Relaxed structures: Al2AsSb

In Al2AsSb, every Al atom was replaced by Ga or In. Each began in the structure of Al2AsSb, and the atoms and the lattice relaxed within its symmetry.

Al2AsSb (P3m1), relaxed in LDA (GPAW):
{"group": "P3m1", "cell": {"a": 4.136, "c": 6.823}, "sites": [["Al", "1b", "1/3", "2/3", 0.0174], ["Al", "1c", "2/3", "1/3", 0.4854], ["As", "1b", "1/3", "2/3", 0.377], ["Sb", "1c", "2/3", "1/3", 0.8721]]}

Al2AsSb (P3m1), relaxed in HSE06 (VASP):
{"group": "P3m1", "cell": {"a": 4.175, "c": 6.891}, "sites": [["Al", "1b", "1/3", "2/3", 0.0179], ["Al", "1c", "2/3", "1/3", 0.485], ["As", "1b", "1/3", "2/3", 0.3766], ["Sb", "1c", "2/3", "1/3", 0.8725]]}

Ga2AsSb (P3m1), relaxed in LDA (GPAW):
{"group": "P3m1", "cell": {"a": 4.118, "c": 6.794}, "sites": [["As", "1b", "1/3", "2/3", 0.3756], ["Ga", "1b", "1/3", "2/3", 0.0152], ["Ga", "1c", "2/3", "1/3", 0.4876], ["Sb", "1c", "2/3", "1/3", 0.8736]]}

Ga2AsSb (P3m1), relaxed in HSE06 (VASP):
{"group": "P3m1", "cell": {"a": 4.167, "c": 6.877}, "sites": [["As", "1b", "1/3", "2/3", 0.3751], ["Ga", "1b", "1/3", "2/3", 0.0162], ["Ga", "1c", "2/3", "1/3", 0.4867], ["Sb", "1c", "2/3", "1/3", 0.874]]}

In2AsSb (P3m1), relaxed in PBEsol (VASP):
{"group": "P3m1", "cell": {"a": 4.45, "c": 7.324}, "sites": [["As", "1b", "1/3", "2/3", 0.3767], ["In", "1b", "1/3", "2/3", 0.0158], ["In", "1c", "2/3", "1/3", 0.4867], ["Sb", "1c", "2/3", "1/3", 0.8729]]}

In2AsSb (P3m1), relaxed in LDA (GPAW):
{"group": "P3m1", "cell": {"a": 4.387, "c": 7.226}, "sites": [["As", "1b", "1/3", "2/3", 0.3767], ["In", "1b", "1/3", "2/3", 0.0155], ["In", "1c", "2/3", "1/3", 0.4871], ["Sb", "1c", "2/3", "1/3", 0.8727]]}

In2AsSb (P3m1), relaxed in HSE06 (VASP):
{"group": "P3m1", "cell": {"a": 4.465, "c": 7.356}, "sites": [["As", "1b", "1/3", "2/3", 0.3763], ["In", "1b", "1/3", "2/3", 0.0159], ["In", "1c", "2/3", "1/3", 0.4866], ["Sb", "1c", "2/3", "1/3", 0.8732]]}

Ga2AsSb (P3m1), held on the lattice of Al2AsSb, relaxed in PBEsol (VASP):
{"group": "P3m1", "cell": {"a": 4.177, "c": 6.889}, "sites": [["As", "1b", "1/3", "2/3", 0.3752], ["Ga", "1b", "1/3", "2/3", 0.0162], ["Ga", "1c", "2/3", "1/3", 0.4866], ["Sb", "1c", "2/3", "1/3", 0.874]]}

Ga2AsSb (P3m1), held on the lattice of Al2AsSb, relaxed in LDA (GPAW):
{"group": "P3m1", "cell": {"a": 4.136, "c": 6.823}, "sites": [["As", "1b", "1/3", "2/3", 0.3754], ["Ga", "1b", "1/3", "2/3", 0.0151], ["Ga", "1c", "2/3", "1/3", 0.4876], ["Sb", "1c", "2/3", "1/3", 0.8738]]}

Ga2AsSb (P3m1), held on the lattice of Al2AsSb, relaxed in HSE06 (VASP):
{"group": "P3m1", "cell": {"a": 4.175, "c": 6.891}, "sites": [["As", "1b", "1/3", "2/3", 0.375], ["Ga", "1b", "1/3", "2/3", 0.016], ["Ga", "1c", "2/3", "1/3", 0.4869], ["Sb", "1c", "2/3", "1/3", 0.8742]]}
